ZnSnPSb (I212121)

This crystal was built from ZnSnPAs (I212121; itself made from ZnSnP2 by substitution) by replacing As by Sb.

How was it computed?
The geometry is from PBEsol (420 eV cutoff) under symmetry constraints. Values from the machine-learned potential MACE-MPA-0+D3(BJ) and r2SCAN follow a separate relaxation.

Computing times, on virtual CPUs of a shared Intel Xeon (Granite Rapids) server
Method | k-points | One run
PBEsol | 6×6×6 | 2.9 min on 1 CPU
r2SCAN | 6×6×6 | 2.2 min on 1 CPU
MACE-MPA-0+D3(BJ) | n/a | under 1 s on 1 CPU
One run is the wall time to compute the 8-atom cell from scratch, at fixed geometry with those k-points, plus any analysis of its bands, orbitals and charges, which differs between methods.

The formation energy's elemental references include orthorhombic P.

What does the calculation predict?
Band gap (eV): PBEsol gives 0.00, r2SCAN gives 0.14
Formation energy (eV/atom): PBEsol gives −0.053, MACE-MPA-0+D3(BJ) gives −0.035, r2SCAN gives −0.133
Volume per atom (Å³): PBEsol gives 26.37, MACE-MPA-0+D3(BJ) gives 26.33, r2SCAN gives 26.81
Bulk modulus (GPa): PBEsol gives 58, MACE-MPA-0+D3(BJ) gives 63
Highest TO phonon at Γ (cm⁻¹): PBEsol gives 300, MACE-MPA-0+D3(BJ) gives 310

It has no band gap in PBEsol.

What is known of its stability?
At 0 K, PBEsol finds no imaginary vibration at the zone centre.

Where are the atoms?
The crystal is orthorhombic (I212121). Its primitive cell in fractional coordinates:
a, b, c = 7.325, 7.325, 7.325 Å; α, β, γ = 132.44°, 132.13°, 69.78°
P 0.9856 0.75 0.7356
P 0.5144 0.25 0.7644
Zn 0.853 0.603 0.25
Zn 0.647 0.897 0.75
Sb 0.75 0.957 0.207
Sb 0.25 0.543 0.293
Sn 0.3681 0.1181 0.25
Sn 0.1319 0.3819 0.75

Zn has 2 P at 2.38 and 2 Sb at 2.61 Å; Sn has 2 P at 2.58 and 2 Sb at 2.78 Å.